Relaxed structures: InCuO

Hydrostatic pressure was applied to InCuO. The atoms and the lattice relaxed at each pressure.

InCuO (P21/m), unstable to distortion according to a learned potential, relaxed in PBEsol (VASP):
{"group": "P2_1/m", "cell": {"a": 6.07, "b": 5.709, "c": 6.232, "beta": 112.16}, "sites": [["Cu", "2d", 0.5, 0, 0.5], ["Cu", "2e", 0.3281, 0.25, 0.0945], ["In", "2c", 0, 0, 0.5], ["In", "2e", 0.2482, 0.75, 0.0615], ["O", "2e", 0.0614, 0.25, 0.8321], ["O", "2e", 0.4049, 0.75, 0.6297]]}

InCuO (P21/m), at 1.5 GPa, relaxed in r2SCAN (VASP):
{"group": "P2_1/m", "cell": {"a": 6.147, "b": 5.607, "c": 6.298, "beta": 113.87}, "sites": [["Cu", "2d", 0.5, 0, 0.5], ["Cu", "2e", 0.3361, 0.25, 0.0919], ["In", "2c", 0, 0, 0.5], ["In", "2e", 0.2445, 0.75, 0.0622], ["O", "2e", 0.0561, 0.25, 0.833], ["O", "2e", 0.3957, 0.75, 0.6249]]}

InCuO (P21/m), at 1.5 GPa, relaxed in PBEsol (VASP):
{"group": "P2_1/m", "cell": {"a": 6.01, "b": 5.645, "c": 6.148, "beta": 111.81}, "sites": [["Cu", "2d", 0.5, 0, 0.5], ["Cu", "2e", 0.3317, 0.25, 0.0934], ["In", "2c", 0, 0, 0.5], ["In", "2e", 0.2541, 0.75, 0.0617], ["O", "2e", 0.0595, 0.25, 0.8324], ["O", "2e", 0.3968, 0.75, 0.6298]]}

InCuO (P21/m), at 3 GPa, relaxed in r2SCAN (VASP):
{"group": "P2_1/m", "cell": {"a": 6.091, "b": 5.564, "c": 6.22, "beta": 113.57}, "sites": [["Cu", "2d", 0.5, 0, 0.5], ["Cu", "2e", 0.3398, 0.25, 0.0902], ["In", "2c", 0, 0, 0.5], ["In", "2e", 0.2484, 0.75, 0.0609], ["O", "2e", 0.0546, 0.25, 0.8337], ["O", "2e", 0.3897, 0.75, 0.6245]]}

InCuO (P21/m), at 3 GPa, relaxed in PBEsol (VASP):
{"group": "P2_1/m", "cell": {"a": 5.971, "b": 5.597, "c": 6.057, "beta": 111.38}, "sites": [["Cu", "2d", 0.5, 0, 0.5], ["Cu", "2e", 0.334, 0.25, 0.0936], ["In", "2c", 0, 0, 0.5], ["In", "2e", 0.2586, 0.75, 0.0621], ["O", "2e", 0.0585, 0.25, 0.8335], ["O", "2e", 0.3897, 0.75, 0.63]]}

InCuO (P21/m), at 4.5 GPa, relaxed in r2SCAN (VASP):
{"group": "P2_1/m", "cell": {"a": 6.048, "b": 5.529, "c": 6.15, "beta": 113.31}, "sites": [["Cu", "2d", 0.5, 0, 0.5], ["Cu", "2e", 0.3441, 0.25, 0.0893], ["In", "2c", 0, 0, 0.5], ["In", "2e", 0.2507, 0.75, 0.06], ["O", "2e", 0.0545, 0.25, 0.8349], ["O", "2e", 0.384, 0.75, 0.6232]]}

InCuO (P21/m), at 4.5 GPa, relaxed in PBEsol (VASP):
{"group": "P2_1/m", "cell": {"a": 5.936, "b": 5.561, "c": 5.969, "beta": 110.77}, "sites": [["Cu", "2d", 0.5, 0, 0.5], ["Cu", "2e", 0.3346, 0.25, 0.0947], ["In", "2c", 0, 0, 0.5], ["In", "2e", 0.2628, 0.75, 0.0625], ["O", "2e", 0.0579, 0.25, 0.8351], ["O", "2e", 0.3842, 0.75, 0.6312]]}
